Crystal record: Mo3Fe (Pm-3n)

This crystal was built from V3Fe (Pm-3n) by replacing V by Mo.

Method
Structure relaxed by r2SCAN in our DFT code. Relaxed separately: the hybrid HSE06 (our DFT code) and PBEsol (our DFT code).

Computing times, on virtual CPUs of a shared AMD EPYC server
Method | k-points | One run
r2SCAN (our DFT code) | 9×9×9 | 82 s on 1 CPU
PBEsol (our DFT code) | 9×9×9 | 39 s on 1 CPU
r2SCAN+rVV10 (our DFT code) | 9×9×9 | 46 s on 1 CPU
HSE06 (our DFT code) | 7×7×7 | 34 s on 12 CPUs
HISS (our DFT code) | 7×7×7 | 41 s on 12 CPUs
PBEsol+DMFT (w2dynamics) | 12×12×12 | not given
One run is the wall time to compute the 8-atom cell from scratch, at fixed geometry with those k-points, plus any analysis of its bands, orbitals and charges, which differs between methods. DMFT's k-points and times are for primitive cells, which can have fewer atoms, and one run covers its bands and all the iterations of its loop.

r2SCAN tends to overstate a metal's moments. HSE06 tends to make a metal's bands too wide and its moments too large, so a GGA is often nearer to measurement. The density of states is a broadened average over interpolated bands, and can be 20% or more from the value at the Fermi level itself. Bulk Mo3Fe was computed with parallel spins. At its relaxed geometry under PBEsol, the lower of two antiparallel starts ends within 15 meV per magnetic atom, so the true order is left open. That test may not hold for r2SCAN, which finds much larger moments.

Structure
The crystal is cubic (Pm-3n). Its primitive cell in extended XYZ format, in Å:
8
Lattice="4.9014 0 0 0 4.9014 0 0 0 4.9014" pbc="T T T"
Mo 1.225 0 2.451
Mo 3.676 0 2.451
Mo 2.451 3.676 0
Mo 2.451 1.225 0
Mo 0 2.451 3.676
Mo 0 2.451 1.225
Fe 0 0 0
Fe 2.451 2.451 2.451

Properties
Property | r2SCAN | HSE06 | PBEsol
Formation energy (eV/atom) | 0.109 | 0.151 | 0.055
Spin moment per atom (μB) | 0.63 | 0.73 | 0.51
Volume per atom (Å³) | 14.72 | 14.78 | 14.25
Bulk modulus (GPa) | 236 | 244 | 260
Density of states at E_F (states/eV per atom) | 0.72 | 0.56 | 0.89

It has no band gap in r2SCAN, and the states at the Fermi level are mainly Mo d and Fe d. It has none in HSE06 or HISS either. Local-orbital LDA in the program PySCF disagrees on the density of states at E_F, giving 1.59 states/eV per atom. Dynamical mean-field theory (PBEsol+DMFT in w2dynamics; U = 6.6 eV and J = 0.82 eV on Fe d; U = 3.2 eV and J = 0.53 eV on Mo d) describes the paramagnet at 600 K. Such results depend on U and J. The paramagnet is a metal whose quasiparticles are damped, so its mass enhancement is rough. It has a mass enhancement of 2.3 and unscreened d moments of up to 1.5 μB.

Stability
At 0 K, PBEsol finds no imaginary vibration at the zone centre. In r2SCAN it is unstable against its elements.